Relaxed structures: WVSe2Te2

One point defect at a time was put into WVSe2Te2: Se interstitial; V interstitial. The perfect cell has 24 atoms. Its lattice was held, and the atoms relaxed.

A neutral Se interstitial in WVSe2Te2 (P-6m2), 24-atom cell, spin-polarized, relaxed in rVV10:
25
Lattice="6.9544 0 0 -3.4772 6.0227 0 0 0 13.6382" pbc="T T T"
Se 0.022 2.029 0.688
Te 3.499 2.046 1.57
Te -1.733 5.027 1.57
Te 1.777 5.027 1.57
Te 0.022 2.012 3.151
Se 3.499 0.013 5.292
Se 1.813 3.055 5.356
Se 5.185 3.055 5.356
Se 3.499 5.973 5.358
W 0.022 2.021 6.955
W 3.499 2.008 6.981
W -1.705 5.039 6.981
W 1.749 5.039 6.981
Se 0.022 0.019 8.605
Se 3.499 0.014 8.613
Se -1.711 3.021 8.605
Se 1.755 3.021 8.605
Te 0.022 2.026 11.498
Te 3.499 1.991 11.508
Te -1.686 5.055 11.508
Te 1.73 5.055 11.508
V 1.932 3.129 13.26
V 5.067 3.129 13.26
V 3.499 5.847 13.261
V 3.499 0.018 13.432
